Relaxed structures: GeSiO4

In GeSiO4, every Ge atom was replaced by Zr or Sn. Each began in the structure of GeSiO4, and the atoms and the lattice relaxed within its symmetry.

ZrSiO4 (P21212), unstable to distortion according to a learned potential, relaxed in PBEsol (VASP):
{"group": "P2_12_12", "cell": {"a": 4.503, "b": 4.932, "c": 5.411}, "sites": [["O", "4c", 0.2048, 0.1492, 0.8275], ["O", "4c", 0.2394, 0.1762, 0.3758], ["Si", "2a", 0, 0, 0.5757], ["Zr", "2b", 0, 0.5, 0.9174]]}

ZrSiO4 (P21212), held on the lattice of GeSiO4, relaxed in PBEsol (VASP):
{"group": "P2_12_12", "cell": {"a": 4.198, "b": 4.645, "c": 5.205}, "sites": [["O", "4c", 0.2159, 0.1555, 0.8137], ["O", "4c", 0.2333, 0.1894, 0.368], ["Si", "2a", 0, 0, 0.5693], ["Zr", "2b", 0, 0.5, 0.9255]]}
